Relaxed structures: SrF2

One point defect at a time was put into SrF2: Sr vacancy; H interstitial; Li interstitial. The perfect cell has 24 atoms. Its lattice was held, and the atoms relaxed.

A neutral Sr vacancy in SrF2 (Fm-3m), 24-atom cell, spin-polarized, relaxed in r2SCAN (VASP):
{"group": "Fm-3m", "cell": {"a": 11.593}, "sites": [["F", "32f", 0.1241, 0.1241, 0.3759], ["F", "32f", 0.1328, 0.1328, 0.1328], ["Sr", "4b", 0, 0, 0.5], ["Sr", "24d", 0, 0.25, 0.25]]}

A neutral Sr vacancy in SrF2 (Fm-3m), 24-atom cell, spin-polarized, relaxed in PBEsol (VASP):
{"group": "Fm-3m", "cell": {"a": 11.535}, "sites": [["F", "32f", 0.1237, 0.1237, 0.3763], ["F", "32f", 0.1335, 0.1335, 0.1335], ["Sr", "4b", 0, 0, 0.5], ["Sr", "24d", 0, 0.25, 0.25]]}

A neutral Sr vacancy in SrF2 (Fm-3m), 24-atom cell, spin-polarized, relaxed in LDA (SIESTA):
{"group": "Fm-3m", "cell": {"a": 11.307}, "sites": [["F", "32f", 0.1242, 0.1242, 0.3758], ["F", "32f", 0.1316, 0.1316, 0.1316], ["Sr", "4b", 0, 0, 0.5], ["Sr", "24d", 0, 0.25, 0.25]]}

A neutral H interstitial in SrF2 (Fm-3m), 24-atom cell, spin-polarized, relaxed in r2SCAN (VASP):
{"group": "Fm-3m", "cell": {"a": 11.593}, "sites": [["F", "32f", 0.1248, 0.1248, 0.1248], ["F", "32f", 0.1259, 0.1259, 0.3741], ["H", "4b", 0, 0, 0.5], ["Sr", "8c", 0.25, 0.25, 0.25], ["Sr", "24e", 0, 0, 0.2497]]}

A neutral H interstitial in SrF2 (Fm-3m), 24-atom cell, spin-polarized, relaxed in PBEsol (VASP):
{"group": "Fm-3m", "cell": {"a": 11.535}, "sites": [["F", "32f", 0.1248, 0.1248, 0.1248], ["F", "32f", 0.1258, 0.1258, 0.3742], ["H", "4b", 0, 0, 0.5], ["Sr", "8c", 0.25, 0.25, 0.25], ["Sr", "24e", 0, 0, 0.2498]]}

A neutral H interstitial in SrF2 (Fm-3m), 24-atom cell, spin-polarized, relaxed in LDA (SIESTA):
{"group": "Fm-3m", "cell": {"a": 11.307}, "sites": [["F", "32f", 0.1249, 0.1249, 0.1249], ["F", "32f", 0.1257, 0.1257, 0.3743], ["H", "4b", 0, 0, 0.5], ["Sr", "8c", 0.25, 0.25, 0.25], ["Sr", "24e", 0, 0, 0.2498]]}

A neutral Li interstitial in SrF2 (Fm-3m), 24-atom cell, relaxed in r2SCAN (VASP):
{"group": "Fm-3m", "cell": {"a": 11.593}, "sites": [["F", "32f", 0.1173, 0.1173, 0.3827], ["F", "32f", 0.1311, 0.1311, 0.1311], ["Li", "4b", 0, 0, 0.5], ["Sr", "8c", 0.25, 0.25, 0.25], ["Sr", "24e", 0, 0, 0.2386]]}

A neutral Li interstitial in SrF2 (Fm-3m), 24-atom cell, relaxed in PBEsol (VASP):
{"group": "Fm-3m", "cell": {"a": 11.535}, "sites": [["F", "32f", 0.1176, 0.1176, 0.3824], ["F", "32f", 0.1305, 0.1305, 0.1305], ["Li", "4b", 0, 0, 0.5], ["Sr", "8c", 0.25, 0.25, 0.25], ["Sr", "24e", 0, 0, 0.2393]]}

A neutral Li interstitial in SrF2 (Fm-3m), 24-atom cell, relaxed in LDA (SIESTA):
{"group": "Fm-3m", "cell": {"a": 11.307}, "sites": [["F", "32f", 0.1177, 0.1177, 0.3823], ["F", "32f", 0.1299, 0.1299, 0.1299], ["Li", "4b", 0, 0, 0.5], ["Sr", "8c", 0.25, 0.25, 0.25], ["Sr", "24e", 0, 0, 0.2396]]}
